TaVFe (Amm2)

The starting structure is that of ZrVFe (Amm2), with Zr replaced by Ta.

VASP relaxed the atoms and the lattice in PBE, with PBE PAW potentials (V_pv, Fe_pv, Ta_pv), a 520 eV cutoff, Gaussian smearing of 0.1 eV and 4×6×6 k-points along the computed cell's own vectors. The spins are collinear and spin–orbit coupling is left out, so no moment has an orbital part. An atom's moment is the part within a sphere round it, so the atoms' moments needn't add up to the cell's. In a test, such moments on V to Ni lay typically 0.2 to 0.4 μB from measured ordered moments. In a test, a search of spin orders like the one below ended with antiparallel spins for three in four known antiferromagnets, and with parallel ones for seven in eight ferromagnets.

Computing times, on virtual CPUs of a shared Intel Xeon server
Method | k-points | Work | Runs | Total CPU time
PBE (VASP) | 4×6×6 | 1 cell of 12 atoms, relaxed | 8 | 12 h
A total includes any relaxation, mostly from another method's geometry, and further runs for band edges, spin states, other properties or references, whose cells and meshes can differ.

The PBE formation energy is against the pure elements, each relaxed by the same method, and has no fitted corrections. In a test on known compounds, such values lay typically 0.05 eV per atom from measured enthalpies, and over 0.18 in one case of ten. It doesn't show whether the crystal is stable against other compounds.

The crystal is orthorhombic, Amm2 (No. 38), with a = 7.953 Å, b = 4.953 Å, c = 8.525 Å. These and the sites are of the conventional cell, and the computed one has 12 atoms.

Element | Site | Position | Spin moment in PBE (μB)
V | 4d | 0, 0.2547, 0.0876 | 0.01
V | 4c | 0.2656, 0, 0.9961 | −0.21
Fe | 2b | 1/2, 0, 0.1754 | 1.16
Fe | 4e | 1/2, 0.2393, 0.4149 | 0.90
Fe | 2a | 0, 0, 0.8339 | −0.16
Ta | 4c | 0.3169, 0, 0.6648 | −0.02
Ta | 4c | 0.1912, 0, 0.3318 | 0.02

Net spin moment of the 12-atom cell: PBE gives 2.36 μB
Formation energy: PBE gives −0.217 eV/atom
Volume: PBE gives 13.99 Å³ per atom

In PBE the state given has antiparallel spins that don't cancel, and no gap or one of under 0.1 eV. Its spins started with sizes of 2.5 μB on V and 3 μB on Fe. The crystal was first relaxed from a start with parallel spins, and two other patterns of signs were then tried at that geometry. The first state is the one given. The nearest other had antiparallel spins that cancel, and lay within 1 meV per atom of Fe of it, above or below. So small a difference leaves the true order open. The relaxation kept the symmetry of the atoms and their starting spins. Any distortions of under 0.02 Å were then averaged out.